Trigonal MgGePBi from first principles

MgGePBi was built from MgGePSb (R3m; itself made from InP by substitution) by replacing Sb by Bi.

PBE: plane-wave DFT (VASP), gave the structure
PET-OMAD-S: machine-learned potential, relaxed for itself

Computing times, on virtual CPUs of a shared server
Method | k-points | One run
PBE (VASP) | 10×10×10 | 2.2 min on 1 CPU
PET-OMAD-S | n/a | under 1 s on 1 CPU
One run is the wall time to compute the 4-atom cell from scratch, at fixed geometry with those k-points, plus any analysis of its bands, orbitals and charges, which differs between methods.

The cell's proportions changed by 49% as it relaxed. A machine-learned potential finds that this structure, once disturbed, distorts and gains at least 17 meV per atom. The density of states is a broadened average over interpolated bands, and can be 20% or more from the value at the Fermi level itself. The formation energy's elemental references include orthorhombic P. The Fermi velocity is from interpolated bands, which at times puts it 10 to 20% too low.

The crystal is trigonal (R3m). Its primitive cell in extended XYZ format, in Å:
4
Lattice="1.8011 3.1197 0 -1.8011 3.1197 0 0 -2.0798 9.4308" pbc="T T T"
Mg 0 2.08 3.897
P 0 2.08 1.375
Ge 0 0 0.223
Bi 0 4.16 6.294

At 0 K, PET-OMAD-S finds a vibration that is very soft or unstable.

Property | Method and value
Formation energy (eV/atom) | PBE gives −0.007, PET-OMAD-S gives −0.033
Volume per atom (Å³) | PBE gives 26.50, PET-OMAD-S gives 25.31
Density of states at E_F (states/eV per atom) | PBE gives 0.37
Mean Fermi velocity (10⁵ m/s) | PBE gives 7.2

It has no band gap in PBE.